Cubic TaWIrAl from first principles

This crystal was modelled from TaWRuAl (F-43m; itself made from TaRu2Al by substitution) by replacing Ru by Ir.

Method
The DFT code relaxed the cell in PBEsol, with the DFT code's soft PAW datasets, plane waves to 420 eV, Gaussian smearing of 0.1 eV. A copy was also relaxed with the machine-learned potential PET-OMat-S.

Computing times, on virtual CPUs of a shared Intel Xeon (Granite Rapids) server
Method | k-points | One run
PBEsol | 10×10×10 | 24 s on 1 CPU
r2SCAN | 10×10×10 | 14 s on 1 CPU
PET-OMat-S | n/a | under 1 s on 1 CPU
One run is the wall time to compute the 4-atom cell from scratch, at fixed geometry with those k-points, plus any analysis of its bands, orbitals and charges, which differs between methods.

The plasma energy is the unscreened one, from the bands' slopes on the Fermi surface, which was sampled on a fine grid of its own, and not on the k-mesh. It is not the plasmon's energy, which is shifted by transitions between bands. Among metals that have been measured, Drude fits to optical data mostly come within 10% of such values for simple and noble metals. They are up to about 40% lower for transition metals and their compounds, and lower still for strongly correlated ones. Spin-orbit coupling can matter with Ir, Ta and W: in tests on metals with 5d elements, it lowered the plasma energy by 5% typically and 17% at most. The resistivity is only the part that phonons cause in a perfect, ordered crystal, by the Boltzmann equation with harmonic phonons and no thermal expansion. In tests, half of 39 compounds measured 1.2 to 2 times PBEsol's, in part from their defects. A third measured more, carbides often several times as much, and a few somewhat less. Spin-orbit coupling is left out, and can matter with Ir or Ta or W: in tests with Ta, W, Re, Ir and Pt, leaving it out put the resistivity 4 to 36% low.

Properties
Formation energy (eV/atom): PBEsol gives −0.264, PET-OMat-S gives −0.278
Volume per atom (Å³): PBEsol gives 15.29, PET-OMat-S gives 15.75
Resistivity from phonons at 300 K (mean over directions), in μΩ cm: PBEsol gives 33.2
Drude plasma energy (mean over directions), in eV: PBEsol gives 3.96

It has no band gap in PBEsol, and the states at the Fermi level are mainly W d and Ir d.

Stability
At 0 K, PBEsol finds no imaginary vibration in a supercell of 108 atoms.

Structure
The crystal is cubic, F-43m (No. 216), with a = 6.254 Å. Its sites are Al 4b (0, 0, 1/2); Ir 4d (1/4, 1/4, 3/4); Ta 4a (0, 0, 0); W 4c (1/4, 1/4, 1/4).